Computed properties of Al3BN2P2 (P-4m2)

The starting structure is that of AlN (F-43m), with 1/2 of the N replaced by P and 1/4 of the Al replaced by B in one ordered arrangement.

We optimised the atoms and lattice with plane-wave r2SCAN in VASP, keeping the symmetry. We then ran the hybrid HSE06 (VASP) on the result. For comparison we relaxed it with PBEsol (Quantum ESPRESSO).

Computing times, on virtual CPUs of a shared server
Method | k-points | One run
r2SCAN (VASP) | 7×7×3 | not given
r2SCAN (GPAW) | 7×7×3 | not given
PBEsol (Quantum ESPRESSO) | 7×7×3 | 61 s on 1 CPU
TPSS (Quantum ESPRESSO) | 7×7×3 | 6.6 min on 2 CPUs
HSE06 (VASP) | 4×4×2 | not given
One run is the wall time to compute the 8-atom cell from scratch, at fixed geometry with those k-points, plus any analysis of its bands, orbitals and charges, which differs between methods.

The formation energy's elemental references include orthorhombic P. The hardness isn't simulated, but is estimated as 0.151 times the shear modulus, by Teter's empirical rule. In tests on known covalent crystals, that was typically within 20% of the measured hardness, and at times 50% off. It leaves out the hardening of real samples by alloying, dopants and other defects.

The crystal is tetragonal, P-4m2 (No. 115), with a = 3.320 Å, c = 9.324 Å. Its sites are B 1c (1/2, 1/2, 1/2); N 2g (0, 1/2, 0.105); Al 2e (0, 0, 0.214), 1b (1/2, 1/2, 0); P 2g (1/2, 0, 0.382). B has 4 P at 1.99 Å.

Band gap (eV): r2SCAN gives 0.70, HSE06 gives 1.13, PBEsol gives 0.24
Formation energy (eV/atom): r2SCAN gives −0.908, PBEsol gives −0.784
Volume per atom (Å³): r2SCAN gives 12.85, PBEsol gives 12.85
Bulk modulus (GPa): PBEsol gives 152
Vickers hardness estimate (GPa): PBEsol gives 14.0
Shear modulus (GPa): PBEsol gives 93

In r2SCAN the gap is indirect; the valence edge is mainly P p.

At 0 K, PBEsol finds no imaginary vibration at the zone centre.